Relaxed structures: YNb

A uniaxial stress strained YNb along [100]. Positive strain is tensile. The atoms and the rest of the lattice relaxed, so that the only stress is the imposed one.

YNb (Cm), -1% uniaxial strain along [100], relaxed in PBE (Quantum ESPRESSO):
{"group": "Cm", "cell": {"a": 9.224, "b": 6.047, "c": 6.032, "beta": 118.84}, "sites": [["Nb", "2a", 0.3114, 0.5, 0.1603], ["Nb", "4b", 0.0015, 0.2858, 0.0469], ["Y", "2a", 0.1342, 0, 0.7499], ["Y", "2a", 0.2204, 0.5, 0.5893], ["Y", "2a", 0.3309, 0, 0.4067]]}

YNb (Cm), -2% uniaxial strain along [100], relaxed in PBE (Quantum ESPRESSO):
{"group": "Cm", "cell": {"a": 9.13, "b": 6.086, "c": 6.021, "beta": 118.41}, "sites": [["Nb", "2a", 0.3131, 0.5, 0.1614], ["Nb", "4b", 0.0025, 0.2877, 0.0466], ["Y", "2a", 0.134, 0, 0.7504], ["Y", "2a", 0.2193, 0.5, 0.5902], ["Y", "2a", 0.3286, 0, 0.4047]]}

YNb (Cm), -3% uniaxial strain along [100], relaxed in PBE (Quantum ESPRESSO):
{"group": "Cm", "cell": {"a": 9.037, "b": 6.126, "c": 6.01, "beta": 117.94}, "sites": [["Nb", "2a", 0.3151, 0.5, 0.1629], ["Nb", "4b", 0.0034, 0.2897, 0.0464], ["Y", "2a", 0.1336, 0, 0.7507], ["Y", "2a", 0.2183, 0.5, 0.5911], ["Y", "2a", 0.3263, 0, 0.4024]]}

YNb (Cm), -3% uniaxial strain along [100], other dimensions held, relaxed in PBE (Quantum ESPRESSO):
{"group": "Cm", "cell": {"a": 9.037, "b": 6.009, "c": 5.999, "beta": 118.48}, "sites": [["Nb", "2a", 0.3127, 0.5, 0.1617], ["Nb", "4b", 0.0031, 0.2833, 0.0458], ["Y", "2a", 0.1346, 0, 0.7501], ["Y", "2a", 0.2175, 0.5, 0.5894], ["Y", "2a", 0.3292, 0, 0.4071]]}
